Relaxed structures: Sc4BBi2

Films of Sc4BBi2 with (001) faces were cut to different thicknesses. Each has the bulk's composition, and bare surfaces. Indices refer to the conventional cell of the ordered crystal (I4/mmm). The in-plane lattice was held at the bulk's, and all atoms relaxed.

Sc4BBi2 (I4/mmm), relaxed in r2SCAN+SOC:
{"group": "I4/mmm", "cell": {"a": 4.606, "c": 15.084}, "sites": [["B", "2a", 0, 0, 0], ["Bi", "4e", 0, 0, 0.3552], ["Sc", "4c", 0, 0.5, 0], ["Sc", "4e", 0, 0, 0.1541]]}

The (001) surface of Sc4BBi2 (I4/mmm), 7.5 Å film, relaxed in r2SCAN:
7
Lattice="4.6061 0 0 0 4.6061 0 0 0 17.6299" pbc="T T F"
Bi 0 0 6.54
Sc 2.303 2.303 6.555
Sc 2.303 0 8.815
Sc 0 2.303 8.815
B 2.303 2.303 8.815
Bi 0 0 11.089
Sc 2.303 2.303 11.075

The (001) surface of Sc4BBi2 (I4/mmm), 7.5 Å film, relaxed in PBEsol:
7
Lattice="4.5573 0 0 0 4.5573 0 0 0 17.6299" pbc="T T F"
Bi 0 0 6.58
Sc 2.279 2.279 6.561
Sc 2.279 0 8.815
Sc 0 2.279 8.815
B 2.279 2.279 8.815
Bi 0 0 11.05
Sc 2.279 2.279 11.069

The (001) surface of Sc4BBi2 (I4/mmm), 7.5 Å film, relaxed in r2SCAN+SOC:
7
Lattice="4.6057 0 0 0 4.6057 0 0 0 17.6299" pbc="T T F"
Bi 0 0 6.546
Sc 2.303 2.303 6.554
Sc 2.303 0 8.815
Sc 0 2.303 8.815
B 2.303 2.303 8.815
Bi 0 0 11.084
Sc 2.303 2.303 11.076

The (001) surface of Sc4BBi2 (I4/mmm), 15.0 Å film, relaxed in r2SCAN:
14
Lattice="4.6061 0 0 0 4.6061 0 0 0 25.1078" pbc="T T F"
Bi 0 0 6.501
Sc 2.303 2.303 6.537
Sc 2.303 0 8.761
Sc 0 2.303 8.761
B 2.303 2.303 8.798
Bi 0 0 10.954
Sc 2.303 2.303 11.129
Sc 0 0 13.978
Bi 2.303 2.303 14.154
B 0 0 16.31
Sc 2.303 0 16.347
Sc 0 2.303 16.347
Sc 0 0 18.57
Bi 2.303 2.303 18.606

The (001) surface of Sc4BBi2 (I4/mmm), 15.0 Å film, relaxed in PBEsol:
14
Lattice="4.5573 0 0 0 4.5573 0 0 0 25.1078" pbc="T T F"
Bi 0 0 6.574
Sc 2.279 2.279 6.583
Sc 2.279 0 8.795
Sc 0 2.279 8.795
B 2.279 2.279 8.839
Bi 0 0 10.961
Sc 2.279 2.279 11.157
Sc 0 0 13.951
Bi 2.279 2.279 14.146
B 0 0 16.268
Sc 2.279 0 16.313
Sc 0 2.279 16.313
Sc 0 0 18.524
Bi 2.279 2.279 18.534

The (001) surface of Sc4BBi2 (I4/mmm), 15.0 Å film, relaxed in r2SCAN+SOC:
14
Lattice="4.6057 0 0 0 4.6057 0 0 0 25.1078" pbc="T T F"
Bi 0 0 6.507
Sc 2.303 2.303 6.543
Sc 2.303 0 8.766
Sc 0 2.303 8.766
B 2.303 2.303 8.801
Bi 0 0 10.956
Sc 2.303 2.303 11.132
Sc 0 0 13.975
Bi 2.303 2.303 14.152
B 0 0 16.307
Sc 2.303 0 16.341
Sc 0 2.303 16.341
Sc 0 0 18.565
Bi 2.303 2.303 18.601

The (001) surface of Sc4BBi2 (I4/mmm), 22.4 Å film, relaxed in r2SCAN:
21
Lattice="4.6061 0 0 0 4.6061 0 0 0 32.5858" pbc="T T F"
Bi 0 0 6.464
Sc 2.303 2.303 6.497
Sc 2.303 0 8.723
Sc 0 2.303 8.723
B 2.303 2.303 8.758
Bi 0 0 10.922
Sc 2.303 2.303 11.086
Sc 0 0 13.964
Bi 2.303 2.303 14.11
B 0 0 16.293
Sc 2.303 0 16.293
Sc 0 2.303 16.293
Bi 2.303 2.303 18.475
Sc 0 0 18.622
Sc 2.303 2.303 21.5
Bi 0 0 21.664
B 2.303 2.303 23.828
Sc 2.303 0 23.863
Sc 0 2.303 23.863
Bi 0 0 26.122
Sc 2.303 2.303 26.089

The (001) surface of Sc4BBi2 (I4/mmm), 22.4 Å film, relaxed in PBEsol:
21
Lattice="4.5573 0 0 0 4.5573 0 0 0 32.5858" pbc="T T F"
Bi 0 0 6.572
Sc 2.279 2.279 6.58
Sc 2.279 0 8.794
Sc 0 2.279 8.794
B 2.279 2.279 8.836
Bi 0 0 10.968
Sc 2.279 2.279 11.149
Sc 0 0 13.974
Bi 2.279 2.279 14.139
B 0 0 16.293
Sc 2.279 0 16.293
Sc 0 2.279 16.293
Bi 2.279 2.279 18.447
Sc 0 0 18.611
Sc 2.279 2.279 21.437
Bi 0 0 21.618
Sc 2.279 0 23.792
Sc 0 2.279 23.792
B 2.279 2.279 23.75
Bi 0 0 26.014
Sc 2.279 2.279 26.006

The (001) surface of Sc4BBi2 (I4/mmm), 22.4 Å film, relaxed in r2SCAN+SOC:
21
Lattice="4.6057 0 0 0 4.6057 0 0 0 32.5858" pbc="T T F"
Bi 0 0 6.474
Sc 2.303 2.303 6.508
Sc 2.303 0 8.733
Sc 0 2.303 8.733
B 2.303 2.303 8.766
Bi 0 0 10.929
Sc 2.303 2.303 11.094
Sc 0 0 13.966
Bi 2.303 2.303 14.113
B 0 0 16.293
Sc 2.303 0 16.293
Sc 0 2.303 16.293
Bi 2.303 2.303 18.473
Sc 0 0 18.62
Sc 2.303 2.303 21.492
Bi 0 0 21.657
B 2.303 2.303 23.82
Sc 2.303 0 23.852
Sc 0 2.303 23.852
Bi 0 0 26.112
Sc 2.303 2.303 26.078
